Crystal record: BiVN2F2 (Cmmm)

The starting structure is that of NbO2 (P4_2/mnm), with Nb replaced by equal parts of Bi and V and O replaced by equal parts of N and F in one ordered arrangement.

The geometry is from PBE (Quantum ESPRESSO, 80 Ry cutoff) under symmetry constraints. Values from the machine-learned potential MACE-MPA-0 follow a separate relaxation.

Computing times, on virtual CPUs of a shared server
Method | k-points | One run
PBE (Quantum ESPRESSO) | 7×7×11 | 2.4 min on 8 CPUs
MACE-MPA-0 | n/a | under 1 s on 1 CPU
One run is the wall time to compute the 6-atom cell from scratch, at fixed geometry with those k-points, plus any analysis of its bands, orbitals and charges, which differs between methods.

The density of states is a broadened average over interpolated bands, and can be 20% or more from the value at the Fermi level itself. Bulk BiVN2F2 was computed with parallel spins. At its relaxed geometry under PBE, one antiparallel start ends within 15 meV per magnetic atom, so the true order is left open.

The crystal is orthorhombic, Cmmm (No. 65), with a = 6.737 Å, b = 7.548 Å, c = 3.363 Å. Its sites are N 4g (0.272, 0, 0); F 4j (0, 0.169, 1/2); V 2a (0, 0, 0); Bi 2c (0, 1/2, 1/2).

Property | PBE | MACE-MPA-0
Formation energy (eV/atom) | −0.809 | n/a
Spin moment per atom (μB) | 0.18 | n/a
Volume per atom (Å³) | 14.25 | 14.56
Density of states at E_F (states/eV per atom) | 0.37 | n/a

It has no band gap in PBE, and the states at the Fermi level are mainly V d and N p. Local-orbital LDA in the program SIESTA disagrees on the density of states at E_F, giving 0.58 states/eV per atom.

At 0 K, MACE-MPA-0 finds it unstable, with imaginary vibration at the zone centre (down to 150i cm⁻¹).